PbTiCSe (R3m)

The starting structure is that of InAs (F-43m), with In replaced by equal parts of Pb and Ti and As replaced by equal parts of C and Se in one ordered arrangement.

rev-vdW-DF2: plane-wave DFT (VASP), gave the structure
r2SCAN: meta-GGA DFT (VASP), at the rev-vdW-DF2 geometry

Computing times, on virtual CPUs of a shared server
Method | k-points | One run
rev-vdW-DF2 (VASP) | 9×9×9 | 3 min on 4 CPUs
r2SCAN (VASP) | 9×9×9 | 4.9 min on 2 CPUs
One run is the wall time to compute the 4-atom cell from scratch, at fixed geometry with those k-points, plus any analysis of its bands, orbitals and charges, which differs between methods.

A machine-learned potential finds that this structure, once disturbed, distorts and gains at least 6 meV per atom. Spin-orbit coupling is left out of the properties listed below, though the crystal holds Pb. The formation energy's elemental references include diamond-cubic C. In rev-vdW-DF2, the valence edge lies off the points of symmetry and was only roughly located, which at times puts the hole mass 10% or more off.

The crystal is trigonal (R3m). Its primitive cell in POSCAR format:
PbTiCSe
1.0
1.8991 -3.2894 0
-1.8991 -3.2894 0
0 2.1929 -7.8762
C Ti Se Pb
1 1 1 1
Direct
0.5218 0.5218 0.5654
0.6001 0.6001 0.8003
0.985 0.985 0.9549
0.1432 0.1432 0.4295

Ti has 1 C at 1.85 and 3 Se at 2.51 Å; Pb has 3 C at 2.44 Å.

In rev-vdW-DF2 it is unstable against its elements.

Property | rev-vdW-DF2 | r2SCAN
Band gap (eV) | 0.40 | 0.53
Formation energy (eV/atom) | 0.080 | n/a
Volume per atom (Å³) | 24.60 | n/a
Harmonic-mean hole mass (m_e) | 1.34 | n/a

In rev-vdW-DF2 the gap is indirect; the conduction edge is mainly Ti d.